Relaxed structures from a DFT study of O on P's site in InP (F-43m)

They can include metastable forms, forms that only their symmetry keeps from distorting, and reference structures, such as a clean host or a free molecule. Many lattices were held, and may come from another functional.

A supercell with the defect (32 In, 1 O and 31 P atoms, charge -1), relaxed in r2SCAN:
64
Lattice="0 11.8937 0 -11.8937 0 0 0 0 11.8937" pbc="T T T"
In -2.957 2.966 0.001
In -5.968 5.919 0.014
In 0.001 5.924 0.001
In -8.921 8.931 0
In -2.953 8.935 0.013
In -5.964 11.888 0
In -11.725 0.162 0.169
In -9.091 2.797 0.17
O -10.407 1.477 1.487
P -4.46 1.481 1.486
P -7.481 4.408 1.471
P -1.44 4.407 1.502
P -10.407 7.428 1.486
P -4.46 7.427 1.486
P -7.48 10.447 1.502
P -1.441 10.447 1.471
In -9.089 0.162 2.804
In -11.724 2.797 2.803
In -5.964 2.967 2.972
In -8.922 5.924 2.972
In -2.953 5.919 2.959
In -5.968 8.935 2.96
In 0 8.931 2.973
In -2.957 11.888 2.973
P -7.48 1.464 4.413
P -1.44 1.496 4.414
P -10.423 4.408 4.413
P -10.391 10.447 4.414
P -4.458 4.449 4.455
P -7.439 7.43 4.455
P -1.482 7.425 4.455
P -4.463 10.406 4.455
In -5.968 0.008 5.926
In -8.921 2.966 5.929
In -2.952 2.954 5.925
In -11.88 5.919 5.926
In -5.95 5.937 5.943
In -8.934 8.935 5.926
In -2.97 8.917 5.943
In 0.001 11.888 5.93
P -10.407 1.481 7.433
P -4.46 1.481 7.433
P -7.439 4.449 7.436
P -1.482 4.449 7.431
P -10.407 7.427 7.433
P -4.46 7.427 7.433
P -7.439 10.406 7.431
P -1.482 10.406 7.436
In -2.953 0.008 8.941
In -5.969 2.953 8.942
In 0.001 2.966 8.937
In -8.935 5.919 8.941
In -2.97 5.937 8.924
In -11.88 8.935 8.941
In -5.95 8.917 8.923
In -8.921 11.888 8.937
P -4.463 4.449 10.412
P -7.439 7.424 10.411
P -1.482 7.43 10.412
P -4.457 10.406 10.411
P -7.48 1.496 10.454
P -1.44 1.464 10.453
P -10.391 4.407 10.454
P -10.423 10.447 10.453

A supercell with the defect (108 In, 1 O and 107 P atoms, charge -1), relaxed in r2SCAN:
216
Lattice="0 17.8406 0 -17.8406 0 0 0 0 17.8406" pbc="T T T"
In -11.917 -0.001 -0.001
In -5.94 0.005 0.005
In -8.927 2.969 0.005
In -2.95 2.974 -0.001
In -11.93 5.911 0.013
In -5.942 5.944 0.002
In -0.001 5.924 -0.001
In -14.872 8.913 0.005
In -8.928 8.913 0.006
In -2.97 8.916 0.002
In -17.836 11.901 0.005
In -11.897 11.899 0.002
In -5.939 11.901 0.006
In -14.866 14.89 -0.001
In -8.925 14.87 0.002
In -2.937 14.903 0.013
In -17.668 0.172 0.172
In -15.04 2.801 0.172
O -16.354 1.487 1.487
P -10.419 1.487 1.487
P -4.448 1.487 1.487
P -13.433 4.407 1.473
P -1.434 4.407 1.5
P -7.434 4.457 1.487
P -16.354 7.421 1.487
P -10.423 7.418 1.482
P -4.444 7.418 1.491
P -13.383 10.407 1.487
P -7.434 10.407 1.487
P -1.484 10.407 1.487
P -16.354 13.393 1.487
P -10.423 13.396 1.491
P -4.444 13.396 1.482
P -13.433 16.407 1.5
P -7.434 16.357 1.487
P -1.434 16.407 1.473
In -15.04 0.172 2.801
In -17.668 2.801 2.801
In -8.927 0.005 2.969
In -2.95 -0.001 2.974
In -11.917 2.974 2.974
In -5.94 2.969 2.969
In -14.866 5.924 2.974
In -8.925 5.944 2.971
In -2.937 5.911 2.961
In -17.836 8.913 2.969
In -11.897 8.916 2.971
In -5.939 8.913 2.968
In -14.872 11.901 2.969
In -8.928 11.901 2.968
In -2.97 11.899 2.971
In -11.93 14.903 2.961
In -5.942 14.87 2.971
In -0.001 14.89 2.974
P -13.433 1.473 4.407
P -1.434 1.5 4.407
P -16.367 4.407 4.407
P -16.341 16.407 4.407
P -7.434 1.487 4.457
P -10.413 4.456 4.456
P -4.451 4.455 4.455
P -13.384 7.428 4.456
P -7.432 7.431 4.457
P -1.481 7.424 4.455
P -16.354 10.407 4.457
P -10.41 10.408 4.457
P -4.457 10.406 4.457
P -13.386 13.39 4.455
P -7.435 13.384 4.457
P -1.483 13.386 4.456
P -10.416 16.359 4.455
P -4.455 16.358 4.456
In -11.93 0.013 5.911
In -5.942 0.002 5.944
In -0.001 -0.001 5.924
In -14.866 2.974 5.924
In -8.925 2.971 5.944
In -2.937 2.961 5.911
In -17.828 5.911 5.911
In -11.896 5.944 5.944
In -5.941 5.94 5.94
In -14.869 8.916 5.944
In -8.921 8.919 5.942
In -2.967 8.914 5.94
In -17.838 11.899 5.944
In -11.9 11.9 5.94
In -5.946 11.895 5.942
In -14.88 14.903 5.911
In -8.926 14.874 5.94
In -2.971 14.87 5.944
P -16.354 1.487 7.421
P -10.423 1.482 7.418
P -4.444 1.491 7.418
P -13.384 4.456 7.428
P -7.432 4.457 7.431
P -1.481 4.455 7.424
P -16.358 7.418 7.418
P -10.408 7.433 7.433
P -4.458 7.431 7.431
P -13.384 10.408 7.431
P -7.434 10.407 7.432
P -1.484 10.406 7.431
P -16.349 13.396 7.418
P -10.41 13.383 7.431
P -4.459 13.381 7.433
P -13.386 16.359 7.424
P -7.435 16.357 7.431
P -1.483 16.358 7.428
In -14.872 0.005 8.914
In -8.928 0.006 8.913
In -2.97 0.002 8.916
In -17.836 2.969 8.914
In -11.897 2.971 8.916
In -5.939 2.967 8.913
In -14.869 5.944 8.916
In -8.921 5.942 8.919
In -2.967 5.94 8.914
In -17.835 8.913 8.913
In -11.898 8.919 8.919
In -5.945 8.918 8.918
In -14.873 11.901 8.913
In -8.922 11.896 8.918
In -2.969 11.895 8.919
In -17.838 14.87 8.916
In -11.9 14.874 8.914
In -5.946 14.872 8.919
P -13.383 1.487 10.407
P -7.434 1.487 10.407
P -1.484 1.487 10.407
P -16.354 4.457 10.407
P -10.41 4.457 10.408
P -4.457 4.457 10.406
P -13.384 7.431 10.408
P -7.434 7.432 10.407
P -1.484 7.431 10.406
P -16.354 10.407 10.407
P -10.409 10.407 10.407
P -4.458 10.407 10.407
P -13.384 13.384 10.406
P -7.434 13.382 10.407
P -1.484 13.384 10.408
P -16.354 16.357 10.407
P -10.41 16.357 10.406
P -4.457 16.357 10.408
In -17.836 0.005 11.901
In -11.897 0.002 11.899
In -5.939 0.006 11.901
In -14.872 2.969 11.901
In -8.928 2.967 11.901
In -2.97 2.971 11.899
In -17.838 5.944 11.899
In -11.9 5.94 11.9
In -5.946 5.942 11.895
In -14.873 8.913 11.901
In -8.922 8.918 11.896
In -2.969 8.919 11.895
In -17.835 11.901 11.901
In -11.898 11.895 11.895
In -5.945 11.896 11.896
In -14.869 14.87 11.899
In -8.921 14.872 11.895
In -2.967 14.874 11.9
P -16.354 1.487 13.393
P -10.423 1.491 13.396
P -4.444 1.482 13.396
P -13.386 4.455 13.39
P -7.435 4.457 13.383
P -1.483 4.456 13.386
P -16.349 7.418 13.396
P -10.41 7.431 13.383
P -4.459 7.433 13.381
P -13.384 10.406 13.383
P -7.434 10.407 13.382
P -1.484 10.408 13.383
P -16.358 13.396 13.396
P -10.408 13.381 13.381
P -4.458 13.383 13.383
P -13.384 16.358 13.386
P -7.432 16.357 13.383
P -1.481 16.359 13.39
In -14.866 -0.001 14.89
In -8.925 0.002 14.87
In -2.937 0.013 14.903
In -11.93 2.961 14.903
In -5.942 2.971 14.87
In -0.001 2.974 14.89
In -14.88 5.911 14.903
In -8.926 5.94 14.874
In -2.971 5.944 14.87
In -17.838 8.916 14.87
In -11.9 8.914 14.874
In -5.946 8.919 14.872
In -14.869 11.899 14.87
In -8.921 11.895 14.872
In -2.967 11.9 14.874
In -17.828 14.903 14.903
In -11.896 14.87 14.87
In -5.941 14.874 14.874
P -13.433 1.5 16.407
P -7.434 1.487 16.357
P -1.434 1.473 16.407
P -16.341 4.407 16.407
P -10.416 4.455 16.359
P -4.455 4.456 16.358
P -13.386 7.424 16.359
P -7.435 7.431 16.357
P -1.483 7.428 16.358
P -16.354 10.407 16.357
P -10.41 10.406 16.357
P -4.457 10.408 16.357
P -13.384 13.386 16.358
P -7.432 13.384 16.357
P -1.481 13.39 16.359
P -16.367 16.407 16.407
P -10.413 16.358 16.358
P -4.451 16.359 16.359

A supercell with the defect (32 In, 1 O and 31 P atoms, charge -1), relaxed in HSE06 with r2SCAN's correction to the forces for the k-mesh:
64
Lattice="0 11.8446 0 -11.8446 0 0 0 0 11.8446" pbc="T T T"
In -5.94 0 0.002
In -2.946 2.959 0.002
In -5.943 5.902 0.014
In 0 5.905 0.002
In -8.885 8.899 0.002
In -2.942 8.903 0.014
In -11.681 0.164 0.166
In -9.049 2.795 0.166
O -10.363 1.481 1.48
P -4.441 1.481 1.48
P -7.446 4.399 1.464
P -1.436 4.399 1.495
P -10.363 7.404 1.48
P -4.441 7.404 1.48
P -7.446 10.409 1.495
P -1.436 10.409 1.464
In -9.049 0.164 2.797
In -11.681 2.795 2.797
In -2.942 5.902 2.949
In -5.943 8.903 2.949
In -2.946 0 2.961
In -5.94 2.959 2.961
In -8.885 5.905 2.961
In 0 8.899 2.961
P -7.446 1.466 4.397
P -1.436 1.497 4.397
P -10.379 4.399 4.397
P -4.438 4.438 4.436
P -7.407 7.406 4.436
P -1.475 7.401 4.436
P -10.348 10.409 4.397
P -4.444 10.37 4.436
In -5.943 0.013 5.903
In 0 0 5.907
In -2.942 2.947 5.903
In -8.885 2.959 5.907
In -11.832 5.902 5.903
In -5.926 5.918 5.92
In -8.898 8.903 5.903
In -2.959 8.886 5.92
P -10.363 1.481 7.402
P -4.441 1.481 7.402
P -7.407 4.438 7.405
P -1.475 4.438 7.399
P -10.363 7.404 7.402
P -4.441 7.404 7.402
P -7.407 10.37 7.399
P -1.475 10.37 7.405
In -8.885 0 8.901
In -2.942 0.013 8.904
In -5.943 2.947 8.904
In 0 2.959 8.901
In -8.898 5.902 8.904
In -2.959 5.918 8.888
In -11.832 8.903 8.904
In -5.926 8.886 8.888
P -7.446 1.497 10.407
P -1.436 1.466 10.407
P -10.348 4.399 10.407
P -4.444 4.438 10.368
P -7.407 7.401 10.368
P -1.475 7.406 10.368
P -10.379 10.409 10.407
P -4.438 10.37 10.368

A supercell with the defect (32 In, 1 O and 31 P atoms, charge -1), relaxed in PBEsol with r2SCAN's correction to the forces for the k-mesh:
64
Lattice="0 11.8636 0 -11.8636 0 0 0 0 11.8636" pbc="T T T"
In -5.949 0 0.002
In -2.951 2.964 0.002
In -5.954 5.91 0.015
In 0 5.915 0.002
In -8.899 8.913 0.002
In -2.946 8.917 0.015
In -11.698 0.166 0.168
In -9.066 2.798 0.168
O -10.38 1.484 1.482
P -4.448 1.484 1.482
P -7.461 4.402 1.464
P -1.434 4.402 1.5
P -10.38 7.416 1.482
P -4.448 7.416 1.482
P -7.461 10.429 1.5
P -1.434 10.429 1.464
In -9.066 0.166 2.8
In -11.698 2.798 2.8
In -2.951 0 2.966
In -5.949 2.964 2.966
In -8.899 5.915 2.966
In -2.946 5.91 2.953
In -5.954 8.917 2.953
In 0 8.913 2.966
P -7.461 1.466 4.4
P -1.434 1.502 4.4
P -10.397 4.402 4.4
P -4.445 4.445 4.443
P -7.419 7.419 4.443
P -1.477 7.412 4.443
P -10.362 10.429 4.4
P -4.451 10.387 4.443
In -5.954 0.013 5.912
In 0 0 5.917
In -8.899 2.964 5.917
In -2.946 2.951 5.912
In -11.85 5.91 5.912
In -5.936 5.927 5.929
In -8.913 8.917 5.912
In -2.964 8.9 5.929
P -10.38 1.484 7.414
P -4.448 1.484 7.414
P -7.419 4.445 7.417
P -1.477 4.445 7.411
P -10.38 7.416 7.414
P -4.448 7.416 7.414
P -7.419 10.387 7.411
P -1.477 10.387 7.417
In -8.899 0 8.915
In -2.946 0.013 8.919
In -5.954 2.951 8.919
In 0 2.964 8.915
In -8.913 5.91 8.919
In -2.964 5.927 8.902
In -11.85 8.917 8.919
In -5.936 8.9 8.902
P -7.461 1.502 10.427
P -1.434 1.466 10.427
P -10.362 4.402 10.427
P -4.451 4.445 10.385
P -7.419 7.412 10.385
P -1.477 7.419 10.385
P -10.397 10.429 10.427
P -4.445 10.387 10.385
